Relaxed structures: BaTiSe3

The amount of As in BaTiSe3 was varied, by putting it in place of one Se atom (9-fold site) in cells of 30, 15 and 10 atoms. In each cell the atoms and the lattice relaxed.

BaTiSe3 (P3m1), relaxed in LDA (GPAW):
{"group": "P3m1", "cell": {"a": 4.476, "c": 7.337}, "sites": [["Ba", "1b", "1/3", "2/3", 0.8157], ["Se", "1a", 0, 0, 0.5781], ["Se", "1b", "1/3", "2/3", 0.2738], ["Se", "1c", "2/3", "1/3", 0.0794], ["Ti", "1a", 0, 0, 0.2529]]}

As substituting for Se (9-fold site) in BaTiSe3 (P3m1), 5.56% As, relaxed in r2SCAN (VASP):
{"group": "P31m", "cell": {"a": 7.914, "c": 15.057}, "sites": [["As", "1a", 0, 0, 0.9544], ["Ba", "3c", 0, 0.3318, 0.5935], ["Ba", "3c", 0, 0.3327, 0.0935], ["Se", "1a", 0, 0, 0.4636], ["Se", "2b", "1/3", "2/3", 0.4632], ["Se", "2b", "1/3", "2/3", 0.9645], ["Se", "3c", 0, 0.3252, 0.8638], ["Se", "3c", 0, 0.333, 0.3616], ["Se", "3c", 0, 0.6622, 0.7105], ["Se", "3c", 0, 0.666, 0.2106], ["Ti", "3c", 0, 0.666, 0.3708], ["Ti", "3c", 0, 0.6698, 0.8713]]}

As substituting for Se (9-fold site) in BaTiSe3 (P3m1), 5.56% As, relaxed in PBEsol (VASP):
{"group": "P31m", "cell": {"a": 7.815, "c": 14.801}, "sites": [["As", "1a", 0, 0, 0.9558], ["Ba", "3c", 0, 0.3316, 0.5924], ["Ba", "3c", 0, 0.3329, 0.0923], ["Se", "1a", 0, 0, 0.4607], ["Se", "2b", "1/3", "2/3", 0.4609], ["Se", "2b", "1/3", "2/3", 0.9609], ["Se", "3c", 0, 0.3243, 0.8646], ["Se", "3c", 0, 0.3331, 0.363], ["Se", "3c", 0, 0.6618, 0.7104], ["Se", "3c", 0, 0.6664, 0.2109], ["Ti", "3c", 0, 0.6657, 0.8732], ["Ti", "3c", 0, 0.6663, 0.3731]]}

As substituting for Se (9-fold site) in BaTiSe3 (P3m1), 11.1% As, relaxed in r2SCAN (VASP):
{"group": "P31m", "cell": {"a": 7.918, "c": 7.522}, "sites": [["As", "1a", 0, 0, 0.0957], ["Ba", "3c", 0, 0.6694, 0.8124], ["Se", "2b", "1/3", "2/3", 0.071], ["Se", "3c", 0, 0.3381, 0.5785], ["Se", "3c", 0, 0.6746, 0.2727], ["Ti", "3c", 0, 0.3306, 0.2571]]}

As substituting for Se (9-fold site) in BaTiSe3 (P3m1), 11.1% As, relaxed in PBEsol (VASP):
{"group": "P31m", "cell": {"a": 7.814, "c": 7.39}, "sites": [["As", "1a", 0, 0, 0.0893], ["Ba", "3c", 0, 0.6693, 0.8152], ["Se", "2b", "1/3", "2/3", 0.079], ["Se", "3c", 0, 0.3388, 0.5783], ["Se", "3c", 0, 0.6763, 0.2715], ["Ti", "3c", 0, 0.3352, 0.2526]]}

As substituting for Se (9-fold site) in BaTiSe3 (P3m1), 16.7% As, spin-polarized, relaxed in r2SCAN (VASP):
10
Lattice="0 2.2944 -3.9741 0 2.2944 3.9741 14.9463 0 0" pbc="T T T"
Ti 1.897 2.294 -1.325
Se 4.319 2.294 -1.325
Ti 9.399 2.294 -1.325
Se 11.816 2.294 -1.325
Se 1.908 0 0
Ba 6.05 0 0
Se 9.545 0 0
Ba 13.511 0 0
As 0.784 2.294 1.325
Se 8.029 2.294 1.325

As substituting for Se (9-fold site) in BaTiSe3 (P3m1), 16.7% As, spin-polarized, relaxed in PBEsol (VASP):
10
Lattice="0 2.2657 -3.9243 0 2.2657 3.9243 14.7087 0 0" pbc="T T T"
Ti 1.854 2.266 -1.308
Se 4.26 2.266 -1.308
Ti 9.215 2.266 -1.308
Se 11.618 2.266 -1.308
Se 1.889 0 0
Ba 5.977 0 0
Se 9.373 0 0
Ba 13.312 0 0
As 0.756 2.266 1.308
Se 7.934 2.266 1.308

As substituting for Se (9-fold site) in BaTiSe3 (P3m1), 16.7% As, spin-polarized, relaxed in LDA (GPAW):
10
Lattice="0 2.2416 -3.8826 0 2.2416 3.8826 14.6299 0 0" pbc="T T T"
Ti 1.843 2.242 -1.294
Se 4.228 2.242 -1.294
Ti 9.161 2.242 -1.294
Se 11.544 2.242 -1.294
Se 1.892 0 0
Ba 5.953 0 0
Se 9.327 0 0
Ba 13.253 0 0
As 0.738 2.242 1.294
Se 7.896 2.242 1.294
